Computed properties of In2HfGeO7 (Cm)

This crystal was built from In2Hf2O7 (C2/m; itself made from In2Ge2O7 by substitution) by replacing 50% of the Hf by Si in an ordered pattern, then replacing Si by Ge.

Method
The geometry is from PBEsol (VASP, 520 eV cutoff) under symmetry constraints. Single-point runs followed with the hybrid HSE06@PBE (GPAW) and LAK (VASP). Values from the machine-learned potential PET-OMat-S follow a separate relaxation.

Computing times, on virtual CPUs of a shared server
Method | k-points | One run
PBEsol (VASP) | 6×6×6 | not given
LAK (VASP) | 6×6×6 | not given
HSE06@PBE (GPAW) | 4×4×4 | 5.8 min on 8 CPUs
PET-OMat-S | n/a | under 1 s on 1 CPU
One run is the wall time to compute the 11-atom cell from scratch, at fixed geometry with those k-points, plus any analysis of its bands, orbitals and charges, which differs between methods.

Structure
The crystal is monoclinic (Cm). Its primitive cell in extended XYZ format, in Å:
11
Lattice="3.3398 -4.4554 0.0169 3.3398 4.4554 0.0169 -1.0368 0 5.1778" pbc="T T T"
O 1.421 -1.627 1.031
O 4.286 -1.484 4.051
O 4.286 1.484 4.051
O 1.421 1.627 1.031
O 6.092 0 2.471
O 1.94 0 4.012
O 3.467 0 1.623
In 2.32 1.728 5.18
In 2.32 -1.728 5.18
Ge 4.482 0 3.099
Hf 1.303 0 2.13

Hf has 5 O at 1.91 to 2.22 Å; In has 6 O at 2.07 to 2.37 Å; Ge has 4 O at 1.73 to 1.79 Å.

Properties
Band gap (eV): PBEsol gives 2.49, HSE06@PBE gives 4.14, LAK gives 3.26
Formation energy (eV/atom): PBEsol gives −2.167
Volume per atom (Å³): PBEsol gives 14.02, PET-OMat-S gives 14.54
Bulk modulus (GPa): PET-OMat-S gives 117
Harmonic-mean electron mass (m_e): PBEsol gives 0.365

In PBEsol the valence edge is mainly O p; the conduction edge is mainly In s and O s.

Stability
At 0 K, PET-OMat-S finds no imaginary vibration in a supercell of 22 atoms.